Relaxed structures: SiSb

The crystal structure of SiSb was changed from P-6m2 to wurtzite or rocksalt. The composition was held, and the atoms and the lattice relaxed within each structure's symmetry.

SiSb (P-6m2), relaxed in PBEsol (VASP):
{"group": "P-6m2", "cell": {"a": 3.115, "c": 5.07}, "sites": [["Sb", "1b", 0, 0, 0.5], ["Si", "1e", "2/3", "1/3", 0]]}

SiSb (P63/mmc), unstable to distortion according to a learned potential, relaxed in PBEsol (VASP):
{"group": "P6_3/mmc", "cell": {"a": 4.686, "c": 5.511}, "sites": [["Sb", "2c", "1/3", "2/3", 0.25], ["Si", "2d", "1/3", "2/3", 0.75]]}

SiSb (Fm-3m), relaxed in PBEsol (VASP):
{"group": "Fm-3m", "cell": {"a": 5.591}, "sites": [["Sb", "4b", 0, 0, 0.5], ["Si", "4a", 0, 0, 0]]}
